Relaxed structures: SrPd2Sb

Films of SrPd2Sb with (100) faces were cut to different thicknesses. Each has the bulk's composition, and bare surfaces. Indices refer to the conventional cell of the ordered crystal (Pnma). The in-plane lattice was held at the bulk's, and all atoms relaxed.

The (100) surface of SrPd2Sb (Pnma), 3.9 Å film, relaxed in r2SCAN:
8
Lattice="7.1288 0 0 0 6.4497 0 0 0 15.612" pbc="T T F"
Sb 5.347 2.797 6.537
Pd 0.422 4.262 6.94
Pd 3.142 4.262 6.94
Sr 1.782 0.849 7.018
Sr 5.347 5.6 8.594
Pd 3.986 2.187 8.672
Pd 6.707 2.187 8.672
Sb 1.782 3.653 9.075

The (100) surface of SrPd2Sb (Pnma), 3.9 Å film, relaxed in PBEsol:
8
Lattice="7.0996 0 0 0 6.3573 0 0 0 15.612" pbc="T T F"
Sb 5.325 2.818 6.527
Sr 1.775 0.825 7.004
Pd 0.425 4.223 6.974
Pd 3.124 4.223 6.974
Pd 3.975 2.134 8.638
Pd 6.674 2.134 8.638
Sr 5.325 5.532 8.608
Sb 1.775 3.539 9.085

The (100) surface of SrPd2Sb (Pnma), 7.8 Å film, relaxed in r2SCAN:
16
Lattice="7.1288 0 0 0 6.4497 0 0 0 19.4874" pbc="T T F"
Pd 0.413 3.719 6.635
Pd 3.152 3.719 6.635
Sb 5.347 2.248 6.682
Sr 1.782 1.032 7.463
Sr 5.347 5.453 7.895
Sb 1.782 4.259 8.825
Pd 3.956 2.685 9.125
Pd 6.737 2.685 9.125
Pd 0.391 5.909 10.362
Pd 3.173 5.909 10.362
Sb 5.347 1.034 10.662
Sr 1.782 2.228 11.593
Sr 5.347 4.257 12.024
Sb 1.782 5.473 12.806
Pd 3.977 0.494 12.853
Pd 6.716 0.494 12.853

The (100) surface of SrPd2Sb (Pnma), 7.8 Å film, relaxed in PBEsol:
16
Lattice="7.0996 0 0 0 6.3573 0 0 0 19.4874" pbc="T T F"
Sb 5.325 2.229 6.726
Pd 0.416 3.67 6.66
Pd 3.134 3.67 6.66
Sr 1.775 0.999 7.491
Sr 5.325 5.382 7.911
Sb 1.775 4.181 8.839
Pd 3.942 2.649 9.14
Pd 6.707 2.649 9.14
Pd 0.392 5.827 10.347
Pd 3.158 5.827 10.347
Sb 5.325 1.002 10.648
Sr 1.775 2.204 11.577
Sr 5.325 4.177 11.996
Pd 3.966 0.492 12.828
Pd 6.684 0.492 12.828
Sb 1.775 5.408 12.762
